Relaxed structures: TaGa2Al

The outermost plane of Al on both faces of a (100) film of TaGa2Al was replaced by In, Sn or Tl. The film has 16 atoms in its cell. They relaxed, at the in-plane lattice that an earlier step gave it.

A (100) film of TaGa2Al, about 8 Å thick, relaxed in PBEsol (GPAW):
16
Lattice="8.6401 0 0 0 3.7967 0 0 0 18.695" pbc="T T F"
Ga 8.502 1.898 6.366
Ga 2.291 0 6.489
Al 6.419 0 6.452
Ta 4.342 1.898 6.678
Ta 0.015 0 8.339
Al 2.138 1.898 8.337
Ga 6.524 1.898 8.38
Ga 4.331 0 8.492
Ga 0.011 1.898 10.203
Ga 2.204 0 10.315
Al 6.458 0 10.358
Ta 4.335 1.898 10.356
Ta 0.022 0 12.017
Al 2.099 1.898 12.243
Ga 6.611 1.898 12.206
Ga 4.182 0 12.329

A (100) film of TaGa2Al, about 8 Å thick, with In for the outermost Al, relaxed in PBEsol (GPAW):
16
Lattice="8.6401 0 0 0 3.7967 0 0 0 18.9631" pbc="T T F"
In 6.411 0 6.3
Ga 0.218 1.898 6.486
Ga 2.214 0 6.625
Ta 4.208 1.898 6.804
Ga 6.489 1.898 8.446
Ta 8.617 0 8.491
Ga 4.296 0 8.611
Al 2.107 1.898 8.57
Al 6.427 0 10.393
Ga 8.616 1.898 10.352
Ga 2.169 0 10.517
Ta 4.297 1.898 10.472
Ta 8.528 0 12.159
Ga 6.534 1.898 12.338
Ga 4.538 0 12.477
In 2.091 1.898 12.663

A (100) film of TaGa2Al, about 8 Å thick, with Sn for the outermost Al, relaxed in PBEsol (GPAW):
16
Lattice="8.6401 0 0 0 3.7967 0 0 0 18.9631" pbc="T T F"
Sn 6.393 0 6.374
Ga 0.311 1.898 6.415
Ga 2.244 0 6.596
Ta 4.227 1.898 6.836
Ta 8.579 0 8.45
Al 2.085 1.898 8.542
Ga 6.461 1.898 8.496
Ga 4.26 0 8.648
Ga 8.58 1.898 10.315
Al 6.405 0 10.421
Ga 2.141 0 10.467
Ta 4.259 1.898 10.513
Ta 8.547 0 12.127
Ga 6.564 1.898 12.367
Ga 4.631 0 12.548
Sn 2.073 1.898 12.589

A (100) film of TaGa2Al, about 8 Å thick, with Tl for the outermost Al, relaxed in PBEsol (GPAW):
16
Lattice="8.6401 0 0 0 3.7967 0 0 0 18.9631" pbc="T T F"
Tl 6.406 0 6.157
Ga 0.22 1.898 6.478
Ga 2.207 0 6.64
Ta 4.192 1.898 6.809
Ga 6.493 1.898 8.435
Ta 8.619 0 8.495
Ga 4.314 0 8.609
Al 2.112 1.898 8.586
Al 6.432 0 10.377
Ga 8.634 1.898 10.354
Ga 2.172 0 10.529
Ta 4.299 1.898 10.468
Ta 8.512 0 12.154
Ga 6.527 1.898 12.323
Ga 4.54 0 12.485
Tl 2.086 1.898 12.807
